Relaxed structures: Y5Nb2O12

Biaxial strain was applied to Y5Nb2O12 in the (001) plane. Positive strain is tensile. Indices refer to the conventional cell of the ordered crystal (C2/m). The atoms and the rest of the lattice relaxed, so that the only stress is the imposed one.

Y5Nb2O12 (C2/m), relaxed in PBEsol (VASP):
{"group": "C2/m", "cell": {"a": 12.272, "b": 5.818, "c": 7.342, "beta": 107.52}, "sites": [["Nb", "4h", 0, 0.242, 0.5], ["O", "4i", 0.0007, 0, 0.3056], ["O", "4i", 0.0008, 0.5, 0.3034], ["O", "8j", 0.1542, 0.2505, 0.074], ["O", "8j", 0.1657, 0.2664, 0.5847], ["Y", "2a", 0, 0, 0], ["Y", "4i", 0.1909, 0.5, 0.3248], ["Y", "4i", 0.1982, 0.5, 0.8631]]}

Y5Nb2O12 (C2/m), -2% biaxial strain in the (001) plane, relaxed in r2SCAN (VASP):
{"group": "C2/m", "cell": {"a": 12.102, "b": 5.745, "c": 7.485, "beta": 107.0}, "sites": [["Nb", "4h", 0, 0.241, 0.5], ["O", "4i", 0.0017, 0.5, 0.3053], ["O", "4i", 0.0028, 0, 0.3065], ["O", "8j", 0.154, 0.2515, 0.0736], ["O", "8j", 0.1666, 0.2677, 0.5862], ["Y", "2a", 0, 0, 0], ["Y", "4i", 0.1912, 0.5, 0.3225], ["Y", "4i", 0.1963, 0.5, 0.8633]]}

Y5Nb2O12 (C2/m), -2% biaxial strain in the (001) plane, relaxed in PBEsol (VASP):
{"group": "C2/m", "cell": {"a": 12.026, "b": 5.701, "c": 7.449, "beta": 107.01}, "sites": [["Nb", "4h", 0, 0.2417, 0.5], ["O", "4i", 0.0016, 0.5, 0.3038], ["O", "4i", 0.0029, 0, 0.3059], ["O", "8j", 0.154, 0.2516, 0.0735], ["O", "8j", 0.1674, 0.2685, 0.5865], ["Y", "2a", 0, 0, 0], ["Y", "4i", 0.1911, 0.5, 0.3224], ["Y", "4i", 0.1965, 0.5, 0.8631]]}

Y5Nb2O12 (C2/m), -1% biaxial strain in the (001) plane, relaxed in r2SCAN (VASP):
{"group": "C2/m", "cell": {"a": 12.225, "b": 5.804, "c": 7.43, "beta": 107.24}, "sites": [["Nb", "4h", 0, 0.2411, 0.5], ["O", "4i", 0.0013, 0.5, 0.3052], ["O", "4i", 0.0016, 0, 0.3064], ["O", "8j", 0.1541, 0.2509, 0.0739], ["O", "8j", 0.1658, 0.2667, 0.5852], ["Y", "2a", 0, 0, 0], ["Y", "4i", 0.1911, 0.5, 0.3238], ["Y", "4i", 0.1971, 0.5, 0.8633]]}

Y5Nb2O12 (C2/m), -1% biaxial strain in the (001) plane, relaxed in PBEsol (VASP):
{"group": "C2/m", "cell": {"a": 12.149, "b": 5.759, "c": 7.394, "beta": 107.26}, "sites": [["Nb", "4h", 0, 0.2418, 0.5], ["O", "4i", 0.0012, 0.5, 0.3036], ["O", "4i", 0.0018, 0, 0.3057], ["O", "8j", 0.1541, 0.251, 0.0737], ["O", "8j", 0.1666, 0.2674, 0.5856], ["Y", "2a", 0, 0, 0], ["Y", "4i", 0.191, 0.5, 0.3236], ["Y", "4i", 0.1974, 0.5, 0.8631]]}

Y5Nb2O12 (C2/m), +1% biaxial strain in the (001) plane, relaxed in r2SCAN (VASP):
{"group": "C2/m", "cell": {"a": 12.472, "b": 5.921, "c": 7.329, "beta": 107.75}, "sites": [["Nb", "4h", 0, 0.2415, 0.5], ["O", "4i", 0.0003, 0.5, 0.3049], ["O", "4i", 0.0006, 0, 0.6939], ["O", "8j", 0.1545, 0.25, 0.0746], ["O", "8j", 0.1641, 0.2654, 0.5832], ["Y", "2a", 0, 0, 0], ["Y", "4i", 0.1909, 0.5, 0.3259], ["Y", "4i", 0.1988, 0.5, 0.8632]]}

Y5Nb2O12 (C2/m), +1% biaxial strain in the (001) plane, relaxed in PBEsol (VASP):
{"group": "C2/m", "cell": {"a": 12.395, "b": 5.876, "c": 7.293, "beta": 107.78}, "sites": [["Nb", "4h", 0, 0.2422, 0.5], ["O", "4i", 0.0003, 0.5, 0.3033], ["O", "4i", 0.0005, 0, 0.6945], ["O", "8j", 0.1544, 0.25, 0.0744], ["O", "8j", 0.1649, 0.2658, 0.5836], ["Y", "2a", 0, 0, 0], ["Y", "4i", 0.1908, 0.5, 0.3258], ["Y", "4i", 0.199, 0.5, 0.8631]]}

Y5Nb2O12 (C2/m), +2% biaxial strain in the (001) plane, relaxed in r2SCAN (VASP):
{"group": "C2/m", "cell": {"a": 12.596, "b": 5.979, "c": 7.282, "beta": 108.01}, "sites": [["Nb", "4h", 0, 0.2419, 0.5], ["O", "4i", 0.0004, 0.5, 0.6954], ["O", "4i", 0.0017, 0, 0.6938], ["O", "8j", 0.1547, 0.2497, 0.0751], ["O", "8j", 0.1632, 0.2651, 0.582], ["Y", "2a", 0, 0, 0], ["Y", "4i", 0.1906, 0.5, 0.3268], ["Y", "4i", 0.1996, 0.5, 0.8631]]}

Y5Nb2O12 (C2/m), +2% biaxial strain in the (001) plane, relaxed in PBEsol (VASP):
{"group": "C2/m", "cell": {"a": 12.517, "b": 5.934, "c": 7.246, "beta": 108.06}, "sites": [["Nb", "4h", 0, 0.2425, 0.5], ["O", "4i", 0.0003, 0.5, 0.6969], ["O", "4i", 0.0016, 0, 0.6945], ["O", "8j", 0.1547, 0.2497, 0.0748], ["O", "8j", 0.164, 0.2653, 0.5825], ["Y", "2a", 0, 0, 0], ["Y", "4i", 0.1905, 0.5, 0.3267], ["Y", "4i", 0.1998, 0.5, 0.863]]}

Y5Nb2O12 (C2/m), +2% biaxial strain in the (001) plane, other dimensions held, relaxed in r2SCAN (VASP):
{"group": "C2/m", "cell": {"a": 12.596, "b": 5.979, "c": 7.393, "beta": 107.82}, "sites": [["Nb", "4h", 0, 0.2411, 0.5], ["O", "4i", 0.0004, 0.5, 0.3074], ["O", "4i", 0.0009, 0, 0.693], ["O", "8j", 0.1551, 0.25, 0.0755], ["O", "8j", 0.1633, 0.2652, 0.5827], ["Y", "2a", 0, 0, 0], ["Y", "4i", 0.1908, 0.5, 0.3261], ["Y", "4i", 0.1987, 0.5, 0.8628]]}

Y5Nb2O12 (C2/m), +2% biaxial strain in the (001) plane, other dimensions held, relaxed in PBEsol (VASP):
{"group": "C2/m", "cell": {"a": 12.517, "b": 5.934, "c": 7.356, "beta": 107.85}, "sites": [["Nb", "4h", 0, 0.2417, 0.5], ["O", "4i", 0.0005, 0.5, 0.3059], ["O", "4i", 0.0008, 0, 0.6936], ["O", "8j", 0.1551, 0.25, 0.0753], ["O", "8j", 0.164, 0.2655, 0.5832], ["Y", "2a", 0, 0, 0], ["Y", "4i", 0.1907, 0.5, 0.326], ["Y", "4i", 0.199, 0.5, 0.8627]]}
